Computed properties of AlGa3Ti2O10 (Cm)

AlGa3Ti2O10 was built from Al2TiO5 (Cmcm) by replacing 75% of the Al by Ga in an ordered pattern.

How was it computed?
Structure relaxed by r2SCAN in the program VASP. Also run on that structure: the hybrid HSE06 (VASP). Relaxed separately: PBEsol (VASP).

Computing times, on virtual CPUs of a shared AMD EPYC server
Method | k-points | One run
r2SCAN (VASP) | 8×8×3 | 4.8 min on 8 CPUs
PBEsol (VASP) | 8×8×3 | 3.3 min on 4 CPUs
r2SCAN-L (VASP) | 8×8×3 | 5.9 min on 4 CPUs
HSE06 (VASP) | 4×4×2 | 39 min on 16 CPUs
One run is the wall time to compute the 16-atom cell from scratch, at fixed geometry with those k-points, plus any analysis of its bands, orbitals and charges, which differs between methods.

Where are the atoms?
data_AlGa3Ti2O10
_symmetry_space_group_name_H-M 'Cm'
_symmetry_Int_Tables_number 8
_cell_length_a 9.705
_cell_length_b 3.627
_cell_length_c 9.922
_cell_angle_alpha 90
_cell_angle_beta 90.7
_cell_angle_gamma 90
loop_
_atom_site_label
_atom_site_fract_x
_atom_site_fract_y
_atom_site_fract_z
O1 0.2467 0 0.2364
O2 0.7535 0 0.7528
O3 0.045 0 0.6216
O4 0.9508 0 0.3818
O5 0.9619 0 0.121
O6 0.0502 0 0.8877
O7 0.305 0 0.5745
O8 0.6906 0 0.4197
O9 0.6868 0 0.071
O10 0.3065 0 0.9336
Al1 0.143 0 0.0596
Ga1 0.8645 0 0.9442
Ga2 0.8604 0 0.5571
Ga3 0.1354 0 0.4421
Ti1 0.8197 0 0.2428
Ti2 0.1801 0 0.754

What does the calculation predict?
Property | Method and value
Band gap (eV) | r2SCAN gives 3.51, HSE06 gives 4.75, PBEsol gives 3.01
Formation energy (eV/atom) | r2SCAN gives −2.740, PBEsol gives −2.563
Volume per atom (Å³) | r2SCAN gives 10.91, PBEsol gives 10.91
Harmonic-mean electron mass (m_e) | r2SCAN gives 1.806, PBEsol gives 1.601

In r2SCAN the gap is nearly direct; the valence edge is mainly O p; the conduction edge is mainly Ti d.

What is known of its stability?
At 0 K, the machine-learned potential MACE-MPA-0 finds no imaginary vibration in a supercell of 64 atoms. Its r2SCAN energy of mixing from Al2TiO5 and Ga2TiO5 in the Cmcm structure is +4 meV/atom.